Relaxed structures: KTlSn2Br6

In KTlSn2Br6, every Sn atom was replaced by Ge or Pb. Each began in the structure of KTlSn2Br6, and the atoms and the lattice relaxed within its symmetry.

KTlSn2Br6 (R3), relaxed in HSE06 (our DFT code):
{"group": "R3", "cell": {"a": 8.308, "c": 20.348}, "sites": [["Br", "9b", 0.0774, 0.3854, 0.2898], ["Br", "9b", 0.0855, 0.7075, 0.7926], ["K", "3a", 0, 0, 0.9999], ["Sn", "3a", 0, 0, 0.2035], ["Sn", "3a", 0, 0, 0.7022], ["Tl", "3a", 0, 0, 0.4988]]}

KTlSn2Br6 (R3), relaxed in r2SCAN (our DFT code):
{"group": "R3", "cell": {"a": 8.32, "c": 19.284}, "sites": [["Br", "9b", 0.0778, 0.3852, 0.2895], ["Br", "9b", 0.0853, 0.7085, 0.7933], ["K", "3a", 0, 0, 0.9942], ["Sn", "3a", 0, 0, 0.2094], ["Sn", "3a", 0, 0, 0.7075], ["Tl", "3a", 0, 0, 0.4923]]}

KTlSn2Br6 (R3), relaxed in SOGGA (VASP):
{"group": "R3", "cell": {"a": 7.915, "c": 19.793}, "sites": [["Br", "9b", 0.0795, 0.727, 0.7894], ["Br", "9b", 0.0795, 0.3562, 0.2881], ["K", "3a", 0, 0, 0.9972], ["Sn", "3a", 0, 0, 0.2098], ["Sn", "3a", 0, 0, 0.711], ["Tl", "3a", 0, 0, 0.5012]]}

KTlGe2Br6 (R3), relaxed in PBEsol (our DFT code):
{"group": "R3", "cell": {"a": 7.655, "c": 18.912}, "sites": [["Br", "9b", 0.0127, 0.5789, 0.5388], ["Br", "9b", 0.0153, 0.4348, 0.0396], ["Ge", "3a", 0, 0, 0.2948], ["Ge", "3a", 0, 0, 0.7961], ["K", "3a", 0, 0, 0.0148], ["Tl", "3a", 0, 0, 0.5073]]}

KTlGe2Br6 (R3), relaxed in r2SCAN (our DFT code):
{"group": "R3", "cell": {"a": 7.943, "c": 19.895}, "sites": [["Br", "9b", 0.0955, 0.3715, 0.294], ["Br", "9b", 0.1012, 0.7346, 0.7961], ["Ge", "3a", 0, 0, 0.1965], ["Ge", "3a", 0, 0, 0.6957], ["K", "3a", 0, 0, 0.9945], ["Tl", "3a", 0, 0, 0.4945]]}

KTlPb2Br6 (R3), relaxed in SOGGA (VASP):
{"group": "R3", "cell": {"a": 7.972, "c": 20.159}, "sites": [["Br", "9b", 0.0204, 0.6176, 0.546], ["Br", "9b", 0.0235, 0.4022, 0.0471], ["K", "3a", 0, 0, 0.999], ["Pb", "3a", 0, 0, 0.2865], ["Pb", "3a", 0, 0, 0.7874], ["Tl", "3a", 0, 0, 0.4962]]}

KTlPb2Br6 (R3), held on the lattice of KTlSn2Br6, relaxed in HSE06 (our DFT code):
{"group": "R3", "cell": {"a": 8.305, "c": 20.477}, "sites": [["Br", "9b", 0.0742, 0.3609, 0.2875], ["Br", "9b", 0.0797, 0.7224, 0.7886], ["K", "3a", 0, 0, 0.9999], ["Pb", "3a", 0, 0, 0.2101], ["Pb", "3a", 0, 0, 0.7108], ["Tl", "3a", 0, 0, 0.5023]]}

KTlPb2Br6 (R3), held on the lattice of KTlSn2Br6, relaxed in PBEsol (our DFT code):
{"group": "R3", "cell": {"a": 7.924, "c": 19.931}, "sites": [["Br", "9b", 0.0637, 0.3567, 0.2863], ["Br", "9b", 0.0672, 0.7128, 0.7872], ["K", "3a", 0, 0, 0.001], ["Pb", "3a", 0, 0, 0.2141], ["Pb", "3a", 0, 0, 0.7141], ["Tl", "3a", 0, 0, 0.5019]]}

KTlPb2Br6 (R3), held on the lattice of KTlSn2Br6, relaxed in r2SCAN (our DFT code):
{"group": "R3", "cell": {"a": 8.316, "c": 19.339}, "sites": [["Br", "9b", 0.0701, 0.3632, 0.2873], ["Br", "9b", 0.0752, 0.7163, 0.7893], ["K", "3a", 0, 0, 0.9954], ["Pb", "3a", 0, 0, 0.2158], ["Pb", "3a", 0, 0, 0.7153], ["Tl", "3a", 0, 0, 0.4954]]}
